Computed properties of CaTi2Pt2 (I4/mmm)

CaTi2Pt2 was modelled from CaZr2Pt2 (I4/mmm) by replacing Zr by Ti.

The geometry is from r2SCAN (our DFT code, 500 eV cutoff) under symmetry constraints. Values from the hybrid HSE06 (our DFT code), PBEsol (our DFT code) and the machine-learned potential PET-OMat-S follow a separate relaxation.

Computing times, on virtual CPUs of a shared AMD EPYC server
Method | k-points | One run
r2SCAN (our DFT code) | 8×8×8 | 31 s on 1 CPU
PBEsol (our DFT code) | 8×8×8 | 19 s on 1 CPU
r2SCAN+SOC (our DFT code) | 8×8×8 | 56 s on 1 CPU
MS-B86bl (VASP) | 8×8×8 | not given
HSE06 (our DFT code) | 7×7×7 | 32 s on 4 CPUs
HSEsol (our DFT code) | 7×7×7 | 28 s on 4 CPUs
PET-OMat-S | n/a | under 1 s on 1 CPU
PBEsol+DMFT (w2dynamics) | 10×10×10 | not given
One run is the wall time to compute the 5-atom cell from scratch, at fixed geometry with those k-points, plus any analysis of its bands, orbitals and charges, which differs between methods. DMFT's k-points and times are for primitive cells, which can have fewer atoms, and one run covers its bands and all the iterations of its loop.

HSE06 tends to make a metal's bands too wide and its moments too large, so a GGA is often nearer to measurement. The density of states is a broadened average over interpolated bands, and can be 20% or more from the value at the Fermi level itself.

data_CaTi2Pt2
_symmetry_space_group_name_H-M 'I4/mmm'
_symmetry_Int_Tables_number 139
_cell_length_a 4.372
_cell_length_b 4.372
_cell_length_c 10.506
_cell_angle_alpha 90
_cell_angle_beta 90
_cell_angle_gamma 90
loop_
_atom_site_label
_atom_site_fract_x
_atom_site_fract_y
_atom_site_fract_z
Ca1 0 0 0
Ti1 0 0.5 0.25
Pt1 0 0 0.3748

Property | r2SCAN | HSE06 | PBEsol | PET-OMat-S
Formation energy (eV/atom) | −0.900 | −0.882 | −0.784 | −0.815
Volume per atom (Å³) | 20.08 | 19.99 | 19.68 | 20.41
Bulk modulus (GPa) | n/a | 124 | 125 | 108
Density of states at E_F (states/eV per atom) | 0.57 | 0.42 | 0.62 | n/a
Shear modulus (GPa) | n/a | 45 | 43 | 35
Debye temperature from elasticity (K) | n/a | 280 | 272 | 249
Highest phonon at Γ (cm⁻¹) | 301 | 305 | 302 | 287

It has no band gap in r2SCAN. It has none in HSE06 or HSEsol either. Dynamical mean-field theory (PBEsol+DMFT in w2dynamics; U = 3.7 eV and J = 0.57 eV on Ti d) describes the paramagnet at 600 K. Such results depend on U and J. The paramagnet is a Fermi liquid. It has a mass enhancement of 1.1 and no large unscreened d moment.

At 0 K, r2SCAN finds no imaginary vibration at the zone centre.